Relaxed structures: Ni2AuAg

Films of Ni2AuAg with (010) faces were cut to different thicknesses. Each has the bulk's composition, and bare surfaces. Indices refer to the conventional cell of the ordered crystal (C2/m). On the hexagonal axes of the simpler crystal in which Ag and Au aren't told apart, (010) is of the type {11-20}. The in-plane lattice was held at the bulk's, and all atoms relaxed.

The (010) surface of Ni2AuAg (C2/m), 4.2 Å film, spin-polarized, relaxed in PBE:
12
Lattice="4.8162 0 0 -1.5851 8.7047 0 0 0 15.7734" pbc="T T F"
Au 2.408 0 6.431
Ag -0.793 4.352 6.444
Ni 0.88 2.166 6.747
Ni 2.351 6.538 6.747
Ag 0 0 7.887
Ni 3.206 2.149 7.887
Au 1.616 4.352 7.887
Ni 0.026 6.556 7.887
Ni 0.88 2.166 9.026
Ni 2.351 6.538 9.026
Au 2.408 0 9.343
Ag -0.793 4.352 9.329

The (010) surface of Ni2AuAg (C2/m), 5.5 Å film, spin-polarized, relaxed in PBE:
16
Lattice="4.8162 0 0 -1.5851 8.7047 0 0 0 17.1601" pbc="T T F"
Ag -0.793 4.352 6.327
Au 2.408 0 6.515
Ni 0.802 2.125 6.885
Ni 2.429 6.58 6.885
Au 1.616 4.352 7.682
Ni 3.177 2.15 7.846
Ni 0.054 6.555 7.846
Ag 0 0 7.971
Ag -0.793 4.352 9.189
Ni 0.847 2.202 9.314
Ni 2.385 6.502 9.314
Au 2.408 0 9.478
Ni 3.222 2.227 10.275
Ni 0.009 6.477 10.275
Au 1.616 4.352 10.645
Ag 0 0 10.833

The (010) surface of Ni2AuAg (C2/m), 6.9 Å film, spin-polarized, relaxed in PBE:
20
Lattice="4.8162 0 0 -1.5851 8.7047 0 0 0 18.5467" pbc="T T F"
Au 2.408 0 6.427
Ag -0.793 4.352 6.394
Ni 0.855 2.158 6.87
Ni 2.376 6.546 6.87
Ag 0 0 7.827
Au 1.616 4.352 7.784
Ni 3.204 2.163 7.908
Ni 0.027 6.542 7.908
Au 2.408 0 9.273
Ni 0.846 2.204 9.273
Ag -0.793 4.352 9.273
Ni 2.385 6.501 9.273
Ni 3.204 2.163 10.639
Ni 0.027 6.542 10.639
Ag 0 0 10.72
Au 1.616 4.352 10.763
Ni 0.855 2.158 11.676
Ni 2.376 6.546 11.676
Au 2.408 0 12.12
Ag -0.793 4.352 12.152

The (010) surface of Ni2AuAg (C2/m), 8.3 Å film, spin-polarized, relaxed in PBE:
24
Lattice="4.8162 0 0 -1.5851 8.7047 0 0 0 19.9334" pbc="T T F"
Ag -0.793 4.352 6.382
Au 2.408 0 6.467
Ni 0.841 2.149 6.902
Ni 2.39 6.555 6.902
Au 1.616 4.352 7.753
Ag 0 0 7.864
Ni 3.195 2.156 7.96
Ni 0.036 6.549 7.96
Ag -0.793 4.352 9.217
Au 2.408 0 9.308
Ni 0.825 2.187 9.315
Ni 2.407 6.518 9.315
Ni 3.199 2.165 10.619
Au 1.616 4.352 10.626
Ni 0.032 6.539 10.619
Ag 0 0 10.716
Ni 0.828 2.197 11.974
Ni 2.403 6.508 11.974
Ag -0.793 4.352 12.07
Au 2.408 0 12.181
Ni 3.183 2.203 13.031
Ni 0.048 6.502 13.031
Au 1.616 4.352 13.467
Ag 0 0 13.552
